Crystal record: InBPSb (Pmm2)

This crystal was modelled from InGaPSb (Pmm2; itself made from GaSb by substitution) by replacing Ga by B.

Method
PBEsol: plane-wave DFT (VASP), gave the structure
PET-MAD-S 1.6: machine-learned potential, relaxed for itself

Computing times, on virtual CPUs of a shared server
Method | k-points | One run
PBEsol (VASP) | 9×8×6 | not given
r2SCAN (GPAW) | 9×8×6 | 5.7 min on 2 CPUs
HSE06 (VASP) | 5×5×3 | not given
PET-MAD-S 1.6 | n/a | under 1 s on 1 CPU
One run is the wall time to compute the 4-atom cell from scratch, at fixed geometry with those k-points, plus any analysis of its bands, orbitals and charges, which differs between methods.

The cell's proportions changed by 40% as it relaxed. A machine-learned potential finds that this structure, once disturbed, distorts and gains at least 62 meV per atom. The density of states is a broadened average over interpolated bands, and can be 20% or more from the value at the Fermi level itself. The formation energy's elemental references include orthorhombic P. The Fermi velocity is from interpolated bands, which at times puts it 10 to 20% too low.

Structure
The crystal is orthorhombic (Pmm2). Its primitive cell in JSON:
{"lattice_angstrom": [[3.2412, 0.0, 0.0], [0.0, 3.981, 0.0], [0.0, 0.0, 6.5407]], "species": ["P", "B", "In", "Sb"], "fractional": [[0.5, 0.0, 0.1912], [0.0, 0.0, 0.0324], [0.5, 0.5, 0.4407], [0.0, 0.5, 0.8357]]}

Properties
Formation energy (eV/atom): PBEsol gives 0.183, PET-MAD-S 1.6 gives 0.127
Volume per atom (Å³): PBEsol gives 21.10, PET-MAD-S 1.6 gives 21.29
Density of states at E_F (states/eV per atom): PBEsol gives 0.45
Highest phonon at Γ (cm⁻¹): PBEsol gives 763, PET-MAD-S 1.6 gives 751
Mean Fermi velocity (10⁵ m/s): PBEsol gives 6.7

It has no band gap in PBEsol. Local-orbital revPBE+D3(BJ) in the program CP2K has no result, as it failed a test of convergence.

Stability
At 0 K, PBEsol finds it unstable against strain. In PBEsol it is unstable against its elements.